Computed properties of TiVGa5 (Pmc21)

The starting structure is that of V2Ga5 (P4/mbm), with half of the V replaced by Ti in one ordered arrangement.

Method
r2SCAN: meta-GGA DFT (VASP), gave the structure
PBE: plane-wave DFT (VASP), relaxed for itself
PET-OMAD-S: machine-learned potential, relaxed for itself
TPSS: meta-GGA DFT (VASP), at the r2SCAN geometry

Computing times, on virtual CPUs of a shared server
Method | k-points | One run
r2SCAN (VASP) | 11×4×4 | not given
r2SCAN (GPAW) | 11×4×4 | 5.9 min on 8 CPUs
PBE (VASP) | 11×4×4 | not given
TPSS (VASP) | 11×4×4 | not given
PET-OMAD-S | n/a | under 1 s on 1 CPU
One run is the wall time to compute the 14-atom cell from scratch, at fixed geometry with those k-points, plus any analysis of its bands, orbitals and charges, which differs between methods.

The density of states is a broadened average over interpolated bands, and can be 20% or more from the value at the Fermi level itself. The k-mesh alone can make changes of about 3% in the density of states, so its trend here is hardly resolved.

Structure
The crystal is orthorhombic (Pmc21). Its primitive cell in POSCAR format:
TiVGa5
1.0
0 -2.7219 0
0 0 8.9885
-9 0 0
Ti V Ga
2 2 10
Direct
0.5 0.5698 0.6818
0.5 0.4302 0.1818
0.5 0.0699 0.8201
0.5 0.9301 0.3201
0 0.0396 0.5627
0 0.3068 0.7077
0 0.8166 0.7912
0 0.6932 0.2077
0 0.9604 0.0627
0 0.5452 0.9408
0 0.4548 0.4408
0 0.1834 0.2912
0 0.7505 0.4959
0 0.2495 0.9959

Properties
Property | Method and value
Formation energy (eV/atom) | r2SCAN gives −0.341, PBE gives −0.302, PET-OMAD-S gives −0.334
Volume per atom (Å³) | r2SCAN gives 15.73, PBE gives 16.16, PET-OMAD-S gives 15.43
Bulk modulus (GPa) | PET-OMAD-S gives 104
Density of states within 0.4 eV of E_F (states/eV per atom) | r2SCAN gives 0.44, PBE gives 0.51, TPSS gives 0.49

It has no band gap in r2SCAN, and the states at the Fermi level are mainly Ti d and V d.

Stability
At 0 K, PET-OMAD-S finds no imaginary vibration in a supercell of 56 atoms.